Relaxed structures: TaAl3

In TaAl3, one Al atom in 27 (site 1 of 2) was replaced by Li, Sb or Au. All runs used one cell of 36 atoms, in which the atoms and the lattice relaxed.

TaAl3 (I4/mmm), relaxed in HSEsol:
{"group": "I4/mmm", "cell": {"a": 3.815, "c": 8.485}, "sites": [["Al", "2b", 0, 0, 0.5], ["Al", "4d", 0, 0.5, 0.25], ["Ta", "2a", 0, 0, 0]]}

Li substituting for Al (site 1 of 2) in TaAl3 (I4/mmm), 1 in 27, relaxed in r2SCAN:
{"group": "I4/mmm", "cell": {"a": 11.504, "c": 8.513}, "sites": [["Al", "4d", 0, 0.5, 0.25], ["Al", "8h", 0.166, 0.166, 0], ["Al", "8j", 0, 0.3318, 0.5], ["Al", "16k", 0.1666, 0.3334, 0.25], ["Al", "16n", 0, 0.1656, 0.2544], ["Li", "2b", 0, 0, 0.5], ["Ta", "2a", 0, 0, 0], ["Ta", "8h", 0.1695, 0.1695, 0.5], ["Ta", "8i", 0, 0.3338, 0]]}

Li substituting for Al (site 1 of 2) in TaAl3 (I4/mmm), 1 in 27, relaxed in PBEsol:
{"group": "I4/mmm", "cell": {"a": 11.484, "c": 8.504}, "sites": [["Al", "4d", 0, 0.5, 0.25], ["Al", "8h", 0.1659, 0.1659, 0], ["Al", "8j", 0, 0.3319, 0.5], ["Al", "16k", 0.1666, 0.3334, 0.25], ["Al", "16n", 0, 0.1654, 0.2548], ["Li", "2b", 0, 0, 0.5], ["Ta", "2a", 0, 0, 0], ["Ta", "8h", 0.1695, 0.1695, 0.5], ["Ta", "8i", 0, 0.3338, 0]]}

Li substituting for Al (site 1 of 2) in TaAl3 (I4/mmm), 1 in 27, relaxed in r2SCAN+SOC:
{"group": "I4/mmm", "cell": {"a": 11.504, "c": 8.507}, "sites": [["Al", "4d", 0, 0.5, 0.25], ["Al", "8h", 0.166, 0.166, 0.5], ["Al", "8i", 0, 0.3318, 0], ["Al", "16k", 0.1666, 0.3334, 0.25], ["Al", "16n", 0, 0.1655, 0.2456], ["Li", "2a", 0, 0, 0], ["Ta", "2b", 0, 0, 0.5], ["Ta", "8h", 0.1695, 0.1695, 0], ["Ta", "8j", 0, 0.3338, 0.5]]}

Li substituting for Al (site 1 of 2) in TaAl3 (I4/mmm), 1 in 27, relaxed in HSE06:
{"group": "I4/mmm", "cell": {"a": 11.501, "c": 8.535}, "sites": [["Al", "4d", 0, 0.5, 0.25], ["Al", "8h", 0.166, 0.166, 0.5], ["Al", "8i", 0, 0.3318, 0], ["Al", "16k", 0.1666, 0.3334, 0.25], ["Al", "16n", 0, 0.1653, 0.2451], ["Li", "2a", 0, 0, 0], ["Ta", "2b", 0, 0, 0.5], ["Ta", "8h", 0.1696, 0.1696, 0], ["Ta", "8j", 0, 0.3338, 0.5]]}

Li substituting for Al (site 1 of 2) in TaAl3 (I4/mmm), 1 in 27, relaxed in HSEsol:
{"group": "I4/mmm", "cell": {"a": 11.441, "c": 8.492}, "sites": [["Al", "4d", 0, 0.5, 0.25], ["Al", "8h", 0.1659, 0.1659, 0], ["Al", "8j", 0, 0.3318, 0.5], ["Al", "16k", 0.1666, 0.3334, 0.25], ["Al", "16n", 0, 0.1654, 0.2549], ["Li", "2b", 0, 0, 0.5], ["Ta", "2a", 0, 0, 0], ["Ta", "8h", 0.1696, 0.1696, 0.5], ["Ta", "8i", 0, 0.3338, 0]]}

Sb substituting for Al (site 1 of 2) in TaAl3 (I4/mmm), 1 in 27, relaxed in r2SCAN:
{"group": "I4/mmm", "cell": {"a": 11.566, "c": 8.543}, "sites": [["Al", "4d", 0, 0.5, 0.25], ["Al", "8h", 0.1665, 0.1665, 0], ["Al", "8j", 0, 0.3338, 0.5], ["Al", "16k", 0.1667, 0.3333, 0.25], ["Al", "16n", 0, 0.1696, 0.244], ["Sb", "2b", 0, 0, 0.5], ["Ta", "2a", 0, 0, 0], ["Ta", "8h", 0.1681, 0.1681, 0.5], ["Ta", "8i", 0, 0.3336, 0]]}

Sb substituting for Al (site 1 of 2) in TaAl3 (I4/mmm), 1 in 27, relaxed in PBEsol:
{"group": "I4/mmm", "cell": {"a": 11.546, "c": 8.539}, "sites": [["Al", "4d", 0, 0.5, 0.25], ["Al", "8h", 0.1665, 0.1665, 0], ["Al", "8j", 0, 0.3337, 0.5], ["Al", "16k", 0.1667, 0.3333, 0.25], ["Al", "16n", 0, 0.1695, 0.2441], ["Sb", "2b", 0, 0, 0.5], ["Ta", "2a", 0, 0, 0], ["Ta", "8h", 0.1682, 0.1682, 0.5], ["Ta", "8i", 0, 0.3337, 0]]}

Sb substituting for Al (site 1 of 2) in TaAl3 (I4/mmm), 1 in 27, relaxed in r2SCAN+SOC:
{"group": "I4/mmm", "cell": {"a": 11.566, "c": 8.538}, "sites": [["Al", "4d", 0, 0.5, 0.25], ["Al", "8h", 0.1665, 0.1665, 0], ["Al", "8j", 0, 0.3337, 0.5], ["Al", "16k", 0.1667, 0.3333, 0.25], ["Al", "16n", 0, 0.1696, 0.244], ["Sb", "2b", 0, 0, 0.5], ["Ta", "2a", 0, 0, 0], ["Ta", "8h", 0.1682, 0.1682, 0.5], ["Ta", "8i", 0, 0.3337, 0]]}

Sb substituting for Al (site 1 of 2) in TaAl3 (I4/mmm), 1 in 27, relaxed in HSE06:
{"group": "I4/mmm", "cell": {"a": 11.563, "c": 8.565}, "sites": [["Al", "4d", 0, 0.5, 0.25], ["Al", "8h", 0.1666, 0.1666, 0], ["Al", "8j", 0, 0.3338, 0.5], ["Al", "16k", 0.1667, 0.3333, 0.25], ["Al", "16n", 0, 0.1695, 0.2441], ["Sb", "2b", 0, 0, 0.5], ["Ta", "2a", 0, 0, 0], ["Ta", "8h", 0.168, 0.168, 0.5], ["Ta", "8i", 0, 0.3335, 0]]}

Sb substituting for Al (site 1 of 2) in TaAl3 (I4/mmm), 1 in 27, relaxed in HSEsol:
{"group": "I4/mmm", "cell": {"a": 11.498, "c": 8.522}, "sites": [["Al", "4d", 0, 0.5, 0.25], ["Al", "8h", 0.1666, 0.1666, 0], ["Al", "8j", 0, 0.3338, 0.5], ["Al", "16k", 0.1667, 0.3333, 0.25], ["Al", "16n", 0, 0.1695, 0.2441], ["Sb", "2b", 0, 0, 0.5], ["Ta", "2a", 0, 0, 0], ["Ta", "8h", 0.1679, 0.1679, 0.5], ["Ta", "8i", 0, 0.3336, 0]]}

Au substituting for Al (site 1 of 2) in TaAl3 (I4/mmm), 1 in 27, relaxed in r2SCAN:
{"group": "I4/mmm", "cell": {"a": 11.541, "c": 8.525}, "sites": [["Al", "4d", 0, 0.5, 0.25], ["Al", "8h", 0.1648, 0.1648, 0.5], ["Al", "8i", 0, 0.3324, 0], ["Al", "16k", 0.1666, 0.3334, 0.25], ["Al", "16n", 0, 0.1667, 0.2473], ["Au", "2a", 0, 0, 0], ["Ta", "2b", 0, 0, 0.5], ["Ta", "8h", 0.1712, 0.1712, 0], ["Ta", "8j", 0, 0.334, 0.5]]}

Au substituting for Al (site 1 of 2) in TaAl3 (I4/mmm), 1 in 27, relaxed in PBEsol:
{"group": "I4/mmm", "cell": {"a": 11.519, "c": 8.518}, "sites": [["Al", "4d", 0, 0.5, 0.25], ["Al", "8h", 0.1647, 0.1647, 0], ["Al", "8j", 0, 0.3324, 0.5], ["Al", "16k", 0.1666, 0.3334, 0.25], ["Al", "16n", 0, 0.1665, 0.2531], ["Au", "2b", 0, 0, 0.5], ["Ta", "2a", 0, 0, 0], ["Ta", "8h", 0.1712, 0.1712, 0.5], ["Ta", "8i", 0, 0.334, 0]]}

Au substituting for Al (site 1 of 2) in TaAl3 (I4/mmm), 1 in 27, relaxed in r2SCAN+SOC:
{"group": "I4/mmm", "cell": {"a": 11.539, "c": 8.519}, "sites": [["Al", "4d", 0, 0.5, 0.25], ["Al", "8h", 0.1648, 0.1648, 0], ["Al", "8j", 0, 0.3324, 0.5], ["Al", "16k", 0.1666, 0.3333, 0.25], ["Al", "16n", 0, 0.1666, 0.2528], ["Au", "2b", 0, 0, 0.5], ["Ta", "2a", 0, 0, 0], ["Ta", "8h", 0.1711, 0.1711, 0.5], ["Ta", "8i", 0, 0.334, 0]]}

Au substituting for Al (site 1 of 2) in TaAl3 (I4/mmm), 1 in 27, relaxed in HSE06:
{"group": "I4/mmm", "cell": {"a": 11.54, "c": 8.55}, "sites": [["Al", "4d", 0, 0.5, 0.25], ["Al", "8h", 0.1648, 0.1648, 0], ["Al", "8j", 0, 0.3324, 0.5], ["Al", "16k", 0.1667, 0.3333, 0.25], ["Al", "16n", 0, 0.1666, 0.2529], ["Au", "2b", 0, 0, 0.5], ["Ta", "2a", 0, 0, 0], ["Ta", "8h", 0.1713, 0.1713, 0.5], ["Ta", "8i", 0, 0.3341, 0]]}

Au substituting for Al (site 1 of 2) in TaAl3 (I4/mmm), 1 in 27, relaxed in HSEsol:
{"group": "I4/mmm", "cell": {"a": 11.477, "c": 8.506}, "sites": [["Al", "4d", 0, 0.5, 0.25], ["Al", "8h", 0.1647, 0.1647, 0], ["Al", "8j", 0, 0.3324, 0.5], ["Al", "16k", 0.1667, 0.3333, 0.25], ["Al", "16n", 0, 0.1665, 0.2531], ["Au", "2b", 0, 0, 0.5], ["Ta", "2a", 0, 0, 0], ["Ta", "8h", 0.1712, 0.1712, 0.5], ["Ta", "8i", 0, 0.334, 0]]}
